Relaxed structures: InGaZnO4

In InGaZnO4, a fraction x of the In atoms was replaced by Al. Every composition used one cell of 14 atoms with 2 of these sites, and the atoms and the lattice relaxed.

InGaZnO4 (Cm), relaxed in PBEsol (VASP):
{"group": "Cm", "cell": {"a": 5.746, "b": 3.318, "c": 8.81, "beta": 102.56}, "sites": [["Ga", "2a", 0.2872, 0.5, 0.3613], ["In", "2a", 0.0029, 0, 0.009], ["O", "2a", 0.1212, 0, 0.3633], ["O", "2a", 0.2112, 0.5, 0.1338], ["O", "2a", 0.2951, 0, 0.8855], ["O", "2a", 0.3636, 0.5, 0.5909], ["Zn", "2a", 0.2188, 0, 0.6562]]}

AlGaZnO4 (Cm), relaxed in PBEsol (VASP):
{"group": "Cm", "cell": {"a": 5.411, "b": 3.123, "c": 8.755, "beta": 101.89}, "sites": [["Al", "2a", 0.0042, 0, 0.0125], ["Ga", "2a", 0.285, 0.5, 0.3551], ["O", "2a", 0.1161, 0, 0.3484], ["O", "2a", 0.2052, 0.5, 0.1156], ["O", "2a", 0.3014, 0, 0.904], ["O", "2a", 0.3626, 0.5, 0.5878], ["Zn", "2a", 0.2255, 0, 0.6766]]}
